Relaxed structures: CuGaTe2

In CuGaTe2, one Cu atom in 8 was replaced by Li, As or Bi. All runs used one cell of 32 atoms, in which the atoms and the lattice relaxed.

CuGaTe2 (I-42d), relaxed in r2SCAN+D3(BJ)-ATM:
{"group": "I-42d", "cell": {"a": 6.009, "c": 11.946}, "sites": [["Cu", "4a", 0, 0, 0], ["Ga", "4b", 0, 0, 0.5], ["Te", "8d", 0.2388, 0.25, 0.125]]}

CuGaTe2 (I-42d), relaxed in r2SCANh:
{"group": "I-42d", "cell": {"a": 6.029, "c": 11.988}, "sites": [["Cu", "4a", 0, 0, 0], ["Ga", "4b", 0, 0, 0.5], ["Te", "8d", 0.2412, 0.25, 0.125]]}

Li substituting for Cu in CuGaTe2 (I-42d), 1 in 8, relaxed in r2SCAN:
{"group": "I-4", "cell": {"a": 8.569, "c": 24.044}, "sites": [["Cu", "2a", 0, 0, 0], ["Cu", "2b", 0, 0, 0.5], ["Cu", "2d", 0, 0.5, 0.75], ["Cu", "8g", 0.2481, 0.7489, 0.8757], ["Ga", "4e", 0, 0, 0.2505], ["Ga", "4f", 0, 0.5, 0.0013], ["Ga", "8g", 0.2473, 0.2524, 0.8758], ["Li", "2c", 0, 0.5, 0.25], ["Te", "8g", 0.004, 0.7521, 0.3151], ["Te", "8g", 0.0048, 0.2436, 0.0628], ["Te", "8g", 0.0059, 0.7445, 0.8123], ["Te", "8g", 0.0059, 0.2465, 0.5614]]}

Li substituting for Cu in CuGaTe2 (I-42d), 1 in 8, relaxed in PBEsol:
{"group": "I-4", "cell": {"a": 8.502, "c": 23.901}, "sites": [["Cu", "2a", 0, 0, 0], ["Cu", "2b", 0, 0, 0.5], ["Cu", "2d", 0, 0.5, 0.75], ["Cu", "8g", 0.2481, 0.7488, 0.8757], ["Ga", "4e", 0, 0, 0.2505], ["Ga", "4f", 0, 0.5, 0.0014], ["Ga", "8g", 0.2471, 0.2524, 0.8758], ["Li", "2c", 0, 0.5, 0.25], ["Te", "8g", 0.0055, 0.7505, 0.3152], ["Te", "8g", 0.0066, 0.2418, 0.0629], ["Te", "8g", 0.0077, 0.2449, 0.5614], ["Te", "8g", 0.0077, 0.7428, 0.8123]]}

Li substituting for Cu in CuGaTe2 (I-42d), 1 in 8, relaxed in r2SCAN+D3(BJ)-ATM:
{"group": "I-4", "cell": {"a": 8.527, "c": 23.927}, "sites": [["Cu", "2a", 0, 0, 0], ["Cu", "2b", 0, 0, 0.5], ["Cu", "2d", 0, 0.5, 0.75], ["Cu", "8g", 0.2483, 0.749, 0.8756], ["Ga", "4e", 0, 0, 0.2504], ["Ga", "4f", 0, 0.5, 0.0012], ["Ga", "8g", 0.2474, 0.2523, 0.8757], ["Li", "2c", 0, 0.5, 0.25], ["Te", "8g", 0.004, 0.7514, 0.3149], ["Te", "8g", 0.005, 0.2435, 0.0628], ["Te", "8g", 0.0061, 0.7444, 0.8123], ["Te", "8g", 0.0061, 0.2463, 0.5615]]}

Li substituting for Cu in CuGaTe2 (I-42d), 1 in 8, relaxed in r2SCANh:
{"group": "I-4", "cell": {"a": 8.558, "c": 24.007}, "sites": [["Cu", "2a", 0, 0, 0], ["Cu", "2b", 0, 0, 0.5], ["Cu", "2d", 0, 0.5, 0.75], ["Cu", "8g", 0.2481, 0.7491, 0.8756], ["Ga", "4e", 0, 0, 0.2505], ["Ga", "4f", 0, 0.5, 0.0012], ["Ga", "8g", 0.2475, 0.2523, 0.8757], ["Li", "2c", 0, 0.5, 0.25], ["Te", "8g", 0.003, 0.7526, 0.3149], ["Te", "8g", 0.0037, 0.2448, 0.0628], ["Te", "8g", 0.0047, 0.7457, 0.8123], ["Te", "8g", 0.0049, 0.2475, 0.5615]]}

As substituting for Cu in CuGaTe2 (I-42d), 1 in 8, relaxed in r2SCAN:
32
Lattice="-6.0975 -6.0547 -0.1039 -6.1068 6.0639 0.0277 -6.1795 -0.1284 -12.13" pbc="T T T"
Cu -12.368 -0.129 -12.146
Cu -11.618 -5.407 -11.437
Te -8.193 0.88 -11.139
Te -10.848 -1.683 -10.692
Te -13.748 1.446 -10.638
Te -10.764 4.476 -10.495
As -12.068 -3.907 -9.734
Ga -15.17 -0.164 -9.065
Cu -12.328 2.957 -9.115
Ga -9.4 -0.075 -9.02
Te -7.681 -1.575 -7.648
Te -10.501 -4.608 -7.534
Te -13.629 -1.617 -7.549
Te -10.793 1.606 -7.544
Cu -9.142 -2.95 -6.051
Ga -6.174 -0.039 -6.067
Cu -9.212 3.058 -6.076
Ga -12.316 0.036 -6.017
Te -10.702 -1.522 -4.589
Te -4.568 -1.535 -4.566
Te -7.81 1.448 -4.623
Te -7.754 -4.503 -4.534
Cu -9.217 -0.056 -3.069
Ga -6.268 2.967 -3.11
Ga -6.153 -3.02 -3.029
Cu -3.124 -0.052 -3.016
Te -4.729 1.432 -1.603
Te -10.656 1.481 -1.552
Te -7.577 4.623 -1.582
Te -7.694 -1.454 -1.533
Ga -9.097 3.082 -0.117
Ga -3.27 3.055 -0.069

As substituting for Cu in CuGaTe2 (I-42d), 1 in 8, relaxed in PBEsol:
32
Lattice="-6.0198 -6.0022 -0.1149 -6.0326 6.015 0.0296 -6.1121 -0.1391 -12.0672" pbc="T T T"
Cu -12.224 -0.138 -12.074
Cu -11.508 -5.377 -11.402
Te -8.119 0.792 -11.133
Te -10.758 -1.678 -10.617
Te -13.577 1.432 -10.589
Te -10.658 4.429 -10.445
As -11.971 -3.905 -9.682
Cu -12.189 2.925 -9.073
Ga -14.985 -0.18 -9.028
Ga -9.294 -0.075 -8.958
Te -13.405 -1.638 -7.552
Te -7.578 -1.578 -7.609
Te -10.368 -4.549 -7.512
Te -10.662 1.63 -7.501
Cu -9.075 3.046 -6.067
Cu -9.036 -2.92 -6.032
Ga -12.169 0.043 -5.99
Ga -6.091 -0.037 -6.029
Te -10.557 -1.509 -4.567
Te -4.467 -1.521 -4.55
Te -7.746 1.433 -4.604
Te -7.688 -4.461 -4.519
Cu -9.109 -0.059 -3.054
Ga -6.205 2.934 -3.09
Ga -6.072 -2.989 -3.03
Cu -3.074 -0.06 -2.987
Te -4.67 1.391 -1.596
Te -10.528 1.455 -1.551
Te -7.589 -1.415 -1.531
Te -7.458 4.618 -1.548
Ga -3.226 3.027 -0.074
Ga -9.002 3.072 -0.108

As substituting for Cu in CuGaTe2 (I-42d), 1 in 8, relaxed in r2SCAN+D3(BJ)-ATM:
32
Lattice="-6.0576 -6.0244 -0.1112 -6.0701 6.0369 0.0273 -6.1486 -0.1335 -12.081" pbc="T T T"
Cu -12.3 -0.138 -12.093
Cu -11.566 -5.392 -11.403
Te -8.165 0.855 -11.109
Te -10.803 -1.686 -10.635
Te -13.672 1.439 -10.601
Te -10.705 4.448 -10.457
As -12.014 -3.909 -9.691
Cu -12.263 2.94 -9.083
Ga -15.077 -0.172 -9.037
Ga -9.353 -0.076 -8.981
Te -7.63 -1.561 -7.622
Te -10.429 -4.582 -7.511
Te -13.521 -1.613 -7.539
Te -10.728 1.609 -7.517
Cu -9.147 3.05 -6.065
Cu -9.085 -2.93 -6.033
Ga -12.241 0.043 -5.997
Ga -6.131 -0.035 -6.043
Te -10.637 -1.513 -4.575
Te -4.53 -1.527 -4.552
Te -7.768 1.44 -4.611
Te -7.709 -4.477 -4.52
Cu -9.162 -0.057 -3.059
Ga -6.237 2.95 -3.101
Ga -6.111 -3.004 -3.024
Cu -3.101 -0.055 -2.999
Te -4.705 1.42 -1.602
Te -10.591 1.477 -1.552
Te -7.519 4.608 -1.567
Te -7.643 -1.445 -1.532
Ga -3.255 3.04 -0.076
Ga -9.048 3.077 -0.114

As substituting for Cu in CuGaTe2 (I-42d), 1 in 8, relaxed in r2SCANh:
32
Lattice="-6.0949 -6.0468 -0.1043 -6.1062 6.058 0.0284 -6.1777 -0.1285 -12.1048" pbc="T T T"
Cu -12.36 -0.138 -12.114
Cu -11.623 -5.405 -11.417
Te -8.202 0.885 -11.112
Te -10.826 -1.696 -10.654
Te -13.756 1.442 -10.618
Te -10.749 4.468 -10.476
As -12.05 -3.897 -9.703
Ga -15.165 -0.165 -9.054
Cu -12.326 2.954 -9.099
Ga -9.391 -0.071 -9
Te -7.678 -1.56 -7.632
Te -10.499 -4.611 -7.531
Te -13.629 -1.598 -7.534
Te -10.791 1.589 -7.531
Ga -6.174 -0.035 -6.057
Cu -9.214 3.054 -6.065
Cu -9.143 -2.943 -6.038
Ga -12.313 0.037 -6.005
Te -10.713 -1.519 -4.579
Te -4.583 -1.528 -4.559
Te -7.793 1.45 -4.615
Te -7.737 -4.496 -4.527
Cu -9.215 -0.053 -3.062
Ga -6.266 2.966 -3.1
Ga -6.152 -3.014 -3.025
Cu -3.125 -0.047 -3.008
Te -4.729 1.447 -1.595
Te -10.658 1.496 -1.55
Te -7.578 4.606 -1.575
Te -7.69 -1.464 -1.53
Ga -9.094 3.075 -0.116
Ga -3.267 3.052 -0.068

Bi substituting for Cu in CuGaTe2 (I-42d), 1 in 8, relaxed in r2SCAN:
{"group": "I-4", "cell": {"a": 8.668, "c": 24.539}, "sites": [["Bi", "2c", 0, 0.5, 0.25], ["Cu", "2a", 0, 0, 0], ["Cu", "2b", 0, 0, 0.5], ["Cu", "2d", 0, 0.5, 0.75], ["Cu", "8g", 0.2349, 0.747, 0.8787], ["Ga", "4e", 0, 0, 0.2459], ["Ga", "4f", 0, 0.5, 0.0044], ["Ga", "8g", 0.2393, 0.2565, 0.8802], ["Te", "8g", 0.0037, 0.7373, 0.8131], ["Te", "8g", 0.0064, 0.2394, 0.063], ["Te", "8g", 0.0075, 0.78, 0.3246], ["Te", "8g", 0.0097, 0.2492, 0.5579]]}

Bi substituting for Cu in CuGaTe2 (I-42d), 1 in 8, relaxed in PBEsol:
{"group": "I-4", "cell": {"a": 8.6, "c": 24.366}, "sites": [["Bi", "2c", 0, 0.5, 0.25], ["Cu", "2a", 0, 0, 0], ["Cu", "2b", 0, 0, 0.5], ["Cu", "2d", 0, 0.5, 0.75], ["Cu", "8g", 0.2355, 0.7466, 0.8786], ["Ga", "4e", 0, 0, 0.2447], ["Ga", "4f", 0, 0.5, 0.0043], ["Ga", "8g", 0.2394, 0.256, 0.8802], ["Te", "8g", 0.0056, 0.7347, 0.8134], ["Te", "8g", 0.0085, 0.2376, 0.0629], ["Te", "8g", 0.0091, 0.7815, 0.3246], ["Te", "8g", 0.011, 0.247, 0.558]]}

Bi substituting for Cu in CuGaTe2 (I-42d), 1 in 8, relaxed in r2SCAN+D3(BJ)-ATM:
{"group": "I-4", "cell": {"a": 8.626, "c": 24.414}, "sites": [["Bi", "2c", 0, 0.5, 0.25], ["Cu", "2a", 0, 0, 0], ["Cu", "2b", 0, 0, 0.5], ["Cu", "2d", 0, 0.5, 0.75], ["Cu", "8g", 0.2348, 0.7469, 0.8786], ["Ga", "4e", 0, 0, 0.2459], ["Ga", "4f", 0, 0.5, 0.0046], ["Ga", "8g", 0.2392, 0.2567, 0.8802], ["Te", "8g", 0.0037, 0.7373, 0.8131], ["Te", "8g", 0.0065, 0.2393, 0.0631], ["Te", "8g", 0.0076, 0.7806, 0.3248], ["Te", "8g", 0.0098, 0.2494, 0.5578]]}
